Magnetic moments of Mg2CrAsO6 (Cmcm)

The starting structure is that of Mg2BiAsO6 (Cmcm), with Bi replaced by Cr.

Method
VASP relaxed the atoms and the lattice in PBE+U, with PBE PAW potentials (O, Mg, Cr_pv, As), a 520 eV cutoff, Gaussian smearing of 0.05 eV, U = 3.7 eV on Cr d and 4×4×4 k-points along the computed cell's own vectors. r2SCAN was run once at that geometry, with no U, from the same starting spins. Its potential for Cr has the 3p shell in the core. The spins are collinear and spin–orbit coupling is left out, so no moment has an orbital part. An atom's moment is the part within a sphere round it, so the atoms' moments needn't add up to the cell's. In a test, such moments on V to Ni lay typically 0.2 to 0.4 μB from measured ordered moments. In a test, a search of spin orders like the one below ended with antiparallel spins for three in four known antiferromagnets, and with parallel ones for seven in eight ferromagnets.

Computing times, on virtual CPUs of a shared Intel Xeon server
Method | k-points | Work | Runs | Total CPU time
PBE+U (VASP) | 4×4×4 | 1 cell of 20 atoms, relaxed | 11 | 15 h
r2SCAN (VASP) | 4×4×4 | 1 cell of 20 atoms, fixed geometry | 1 | 69 min
A total includes any relaxation, mostly from another method's geometry, and further runs for band edges, spin states, other properties or references, whose cells and meshes can differ.

A machine-learned potential finds that the relaxed structure, once disturbed, distorts and gains about 8 meV per atom or more. The PBE+U formation energy is against the pure elements, each relaxed by the same method but with no U on Cr. It includes the fitted corrections of Wang et al. (2021) that the Materials Project uses: −0.687 eV for each O and −1.999 eV for each Cr. In a test on known compounds, such values lay typically 0.05 eV per atom from measured enthalpies, and over 0.18 in one case of ten. It doesn't show whether the crystal is stable against other compounds.

Results
Property | Method and value
Net spin moment of the 20-atom cell | PBE+U gives 0.00 μB, r2SCAN gives 0.00 μB
Formation energy | PBE+U gives −2.282 eV/atom
Volume | PBE+U gives 13.55 Å³ per atom

In PBE+U the state given has antiparallel spins that cancel, and a gap at the computed k-points. Its spins started with sizes of 4 μB on Cr. The crystal was first relaxed from a start with parallel spins, and one other pattern of signs was then tried at that geometry. That lay 19 meV per atom of Cr below the first state, so it was relaxed in its turn and is the one given. The first had parallel spins, with a net moment of 6.00 μB for this cell. An order that wasn't tried may lie lower. The relaxation kept the symmetry of the atoms and their starting spins. Any distortions of under 0.02 Å were then averaged out.

Structure
The crystal is orthorhombic (Cmcm). Its 20-atom cell in fractional coordinates:
a, b, c = 7.431, 7.431, 5.386 Å; α, β, γ = 90°, 90°, 114.35°
O 0.8836 0.1164 0.0057
O 0.4495 0.9015 0.25
O 0.3353 0.3353 0
O 0.0985 0.5505 0.25
O 0.1164 0.8836 0.5057
O 0.6647 0.6647 0
O 0.3353 0.3353 0.5
O 0.9015 0.4495 0.75
O 0.6647 0.6647 0.5
O 0.8836 0.1164 0.4943
O 0.1164 0.8836 0.9943
O 0.5505 0.0985 0.75
Mg 0.7111 0.9059 0.25
Mg 0.9059 0.7111 0.75
Mg 0.0941 0.2889 0.25
Mg 0.2889 0.0941 0.75
Cr 0.5362 0.4638 0.25
Cr 0.4638 0.5362 0.75
As 0.2007 0.7993 0.25
As 0.7993 0.2007 0.75

Spin moments in μB, in the same order of atoms:
PBE+U: 0.00 0.00 0.00 0.00 0.00 0.00 0.00 0.00 0.00 0.00 0.00 0.00 0.00 0.00 0.00 0.00 2.92 −2.92 0.00 0.00
r2SCAN: 0.00 0.00 0.00 0.00 0.00 0.00 0.00 0.00 0.00 0.00 0.00 0.00 0.00 0.00 0.00 0.00 2.86 −2.86 0.00 0.00